Relaxed structures: MgV4S8

In MgV4S8, one S atom in 32 (4-fold site) was replaced by P or Te. All runs used one cell of 52 atoms, in which the atoms and the lattice relaxed.

MgV4S8 (F-43m), spin-polarized, relaxed in r2SCAN:
{"group": "F-43m", "cell": {"a": 9.869}, "sites": [["Mg", "4a", 0, 0, 0], ["S", "16e", 0.1246, 0.1246, 0.3754], ["S", "16e", 0.1388, 0.1388, 0.8612], ["V", "16e", 0.1112, 0.1112, 0.6112]]}

MgV4S8 (F-43m), spin-polarized, relaxed in r2SCAN+rVV10:
{"group": "F-43m", "cell": {"a": 9.823}, "sites": [["Mg", "4a", 0, 0, 0], ["S", "16e", 0.1254, 0.1254, 0.3746], ["S", "16e", 0.1388, 0.1388, 0.8612], ["V", "16e", 0.1111, 0.1111, 0.6111]]}

MgV4S8 (F-43m), spin-polarized, relaxed in HSE06:
{"group": "F-43m", "cell": {"a": 9.86}, "sites": [["Mg", "4a", 0, 0, 0], ["S", "16e", 0.1235, 0.1235, 0.3765], ["S", "16e", 0.1387, 0.1387, 0.8613], ["V", "16e", 0.1118, 0.1118, 0.6118]]}

MgV4S8 (F-43m), spin-polarized, relaxed in CAM-B3LYP:
{"group": "F-43m", "cell": {"a": 9.942}, "sites": [["Mg", "4a", 0, 0, 0], ["S", "16e", 0.1216, 0.1216, 0.3784], ["S", "16e", 0.1377, 0.1377, 0.8623], ["V", "16e", 0.1126, 0.1126, 0.6126]]}

P substituting for S (4-fold site) in MgV4S8 (F-43m), 1 in 32, spin-polarized, relaxed in r2SCAN:
{"group": "R3m", "cell": {"a": 13.989, "c": 17.037}, "sites": [["Mg", "3a", 0, 0, 0.002], ["Mg", "9b", 0.167, 0.334, 0.3327], ["P", "3a", 0, 0, 0.1511], ["S", "3a", 0, 0, 0.6237], ["S", "9b", 0.001, 0.5005, 0.6255], ["S", "9b", 0.0746, 0.1491, 0.2853], ["S", "9b", 0.0829, 0.1658, 0.7924], ["S", "9b", 0.1657, 0.0829, 0.4574], ["S", "9b", 0.1669, 0.3337, 0.4719], ["S", "9b", 0.1848, 0.0924, 0.9553], ["S", "18c", 0.0184, 0.2588, 0.6199], ["S", "18c", 0.0835, 0.4152, 0.7916], ["V", "3a", 0, 0, 0.3862], ["V", "9b", 0.0022, 0.5011, 0.3885], ["V", "9b", 0.0741, 0.1482, 0.536], ["V", "9b", 0.1888, 0.0944, 0.2022], ["V", "18c", 0.0179, 0.2578, 0.8711]]}

P substituting for S (4-fold site) in MgV4S8 (F-43m), 1 in 32, spin-polarized, relaxed in PBEsol:
{"group": "R3m", "cell": {"a": 13.765, "c": 16.726}, "sites": [["Mg", "3a", 0, 0, 0.0047], ["Mg", "9b", 0.1672, 0.3343, 0.3327], ["P", "3a", 0, 0, 0.1539], ["S", "3a", 0, 0, 0.6261], ["S", "9b", 0.0015, 0.5007, 0.6282], ["S", "9b", 0.0739, 0.1478, 0.2846], ["S", "9b", 0.0813, 0.1625, 0.7915], ["S", "9b", 0.1669, 0.3338, 0.4736], ["S", "9b", 0.1689, 0.0845, 0.456], ["S", "9b", 0.1861, 0.093, 0.9551], ["S", "18c", 0.0014, 0.2521, 0.1238], ["S", "18c", 0.0203, 0.2597, 0.6193], ["V", "3a", 0, 0, 0.387], ["V", "9b", 0.0023, 0.5012, 0.3898], ["V", "9b", 0.0732, 0.1463, 0.5353], ["V", "9b", 0.1905, 0.0953, 0.202], ["V", "18c", 0.0194, 0.2585, 0.8707]]}

P substituting for S (4-fold site) in MgV4S8 (F-43m), 1 in 32, spin-polarized, relaxed in r2SCAN+rVV10:
{"group": "R3m", "cell": {"a": 13.924, "c": 16.954}, "sites": [["Mg", "3a", 0, 0, 0.0023], ["Mg", "9b", 0.167, 0.334, 0.3327], ["P", "3a", 0, 0, 0.151], ["S", "3a", 0, 0, 0.6245], ["S", "9b", 0.0011, 0.5005, 0.6264], ["S", "9b", 0.0746, 0.1492, 0.2853], ["S", "9b", 0.0823, 0.1647, 0.7921], ["S", "9b", 0.1668, 0.3336, 0.4719], ["S", "9b", 0.1669, 0.0834, 0.457], ["S", "9b", 0.1847, 0.0924, 0.9553], ["S", "18c", 0.0184, 0.2588, 0.6199], ["S", "18c", 0.0829, 0.4157, 0.7913], ["V", "3a", 0, 0, 0.3863], ["V", "9b", 0.0022, 0.5011, 0.3887], ["V", "9b", 0.074, 0.1479, 0.5359], ["V", "9b", 0.189, 0.0945, 0.2022], ["V", "18c", 0.018, 0.2578, 0.871]]}

Te substituting for S (4-fold site) in MgV4S8 (F-43m), 1 in 32, spin-polarized, relaxed in r2SCAN:
{"group": "R3m", "cell": {"a": 14.021, "c": 17.009}, "sites": [["Mg", "3a", 0, 0, 0.9057], ["Mg", "9b", 0.0034, 0.5017, 0.0008], ["S", "3a", 0, 0, 0.626], ["S", "9b", 0.0009, 0.5004, 0.1406], ["S", "9b", 0.0015, 0.5007, 0.6288], ["S", "9b", 0.0732, 0.1465, 0.2851], ["S", "9b", 0.082, 0.1641, 0.7964], ["S", "9b", 0.1652, 0.0826, 0.4591], ["S", "9b", 0.1847, 0.0924, 0.9582], ["S", "18c", 0.0178, 0.2577, 0.6228], ["S", "18c", 0.0818, 0.4128, 0.7947], ["Te", "3a", 0, 0, 0.1174], ["V", "3a", 0, 0, 0.388], ["V", "9b", 0.0045, 0.5023, 0.3907], ["V", "9b", 0.0739, 0.1478, 0.5382], ["V", "9b", 0.1919, 0.0959, 0.2052], ["V", "18c", 0.0161, 0.2577, 0.8748]]}

Te substituting for S (4-fold site) in MgV4S8 (F-43m), 1 in 32, spin-polarized, relaxed in PBEsol:
{"group": "R3m", "cell": {"a": 13.796, "c": 16.568}, "sites": [["Mg", "3a", 0, 0, 0.9009], ["Mg", "9b", 0.0031, 0.5016, 0], ["S", "3a", 0, 0, 0.6289], ["S", "9b", 0.0023, 0.5012, 0.6326], ["S", "9b", 0.0725, 0.145, 0.2832], ["S", "9b", 0.0807, 0.1614, 0.7939], ["S", "9b", 0.1671, 0.3341, 0.4757], ["S", "9b", 0.1687, 0.0843, 0.4574], ["S", "9b", 0.184, 0.092, 0.961], ["S", "18c", 0.0009, 0.2539, 0.1274], ["S", "18c", 0.0198, 0.259, 0.6224], ["Te", "3a", 0, 0, 0.1146], ["V", "3a", 0, 0, 0.3887], ["V", "9b", 0.0034, 0.5017, 0.3926], ["V", "9b", 0.0731, 0.1461, 0.5375], ["V", "9b", 0.1947, 0.0973, 0.2058], ["V", "18c", 0.0184, 0.258, 0.8749]]}

Te substituting for S (4-fold site) in MgV4S8 (F-43m), 1 in 32, spin-polarized, relaxed in r2SCAN+rVV10:
{"group": "R3m", "cell": {"a": 13.953, "c": 16.919}, "sites": [["Mg", "3a", 0, 0, 0.9034], ["Mg", "9b", 0.0035, 0.5018, 0.0008], ["S", "3a", 0, 0, 0.627], ["S", "9b", 0.0006, 0.5003, 0.1407], ["S", "9b", 0.0015, 0.5007, 0.6298], ["S", "9b", 0.0732, 0.1464, 0.2851], ["S", "9b", 0.0817, 0.1634, 0.7956], ["S", "9b", 0.1664, 0.0832, 0.4589], ["S", "9b", 0.1839, 0.0919, 0.9588], ["S", "18c", 0.0178, 0.2579, 0.6229], ["S", "18c", 0.0812, 0.4134, 0.7945], ["Te", "3a", 0, 0, 0.1164], ["V", "3a", 0, 0, 0.3884], ["V", "9b", 0.004, 0.502, 0.3908], ["V", "9b", 0.0739, 0.1478, 0.5382], ["V", "9b", 0.1918, 0.0959, 0.2052], ["V", "18c", 0.0164, 0.2577, 0.8749]]}

Te substituting for S (4-fold site) in MgV4S8 (F-43m), 1 in 32, spin-polarized, relaxed in HSE06:
{"group": "R3m", "cell": {"a": 14.055, "c": 17.219}, "sites": [["Mg", "3a", 0, 0, 0.8839], ["Mg", "9b", 0.0075, 0.5037, 0.0038], ["S", "3a", 0, 0, 0.6238], ["S", "9b", 0.0035, 0.5018, 0.1421], ["S", "9b", 0.0726, 0.1452, 0.2835], ["S", "9b", 0.088, 0.176, 0.7995], ["S", "9b", 0.1625, 0.0812, 0.4589], ["S", "9b", 0.1685, 0.337, 0.9612], ["S", "9b", 0.1785, 0.0893, 0.9568], ["S", "18c", 0.0139, 0.2517, 0.624], ["S", "18c", 0.0867, 0.4177, 0.7961], ["Te", "3a", 0, 0, 0.119], ["V", "3a", 0, 0, 0.3855], ["V", "9b", 0.0733, 0.1466, 0.5376], ["V", "9b", 0.167, 0.334, 0.7157], ["V", "9b", 0.1954, 0.0977, 0.2031], ["V", "18c", 0.0081, 0.2581, 0.8801]]}

Te substituting for S (4-fold site) in MgV4S8 (F-43m), 1 in 32, spin-polarized, relaxed in CAM-B3LYP:
{"group": "R3m", "cell": {"a": 14.213, "c": 17.435}, "sites": [["Mg", "3a", 0, 0, 0.8792], ["Mg", "9b", 0.0069, 0.5035, 0.0044], ["S", "3a", 0, 0, 0.6239], ["S", "9b", 0.0045, 0.5022, 0.1414], ["S", "9b", 0.0734, 0.1469, 0.2837], ["S", "9b", 0.0888, 0.1777, 0.8004], ["S", "9b", 0.1565, 0.0782, 0.4586], ["S", "9b", 0.1694, 0.3388, 0.9592], ["S", "9b", 0.1777, 0.0889, 0.9561], ["S", "18c", 0.0124, 0.2522, 0.6244], ["S", "18c", 0.0907, 0.4192, 0.7969], ["Te", "3a", 0, 0, 0.1214], ["V", "3a", 0, 0, 0.3821], ["V", "9b", 0.0002, 0.5001, 0.3799], ["V", "9b", 0.0745, 0.149, 0.5409], ["V", "9b", 0.197, 0.0985, 0.203], ["V", "18c", 0.0049, 0.2557, 0.8804]]}
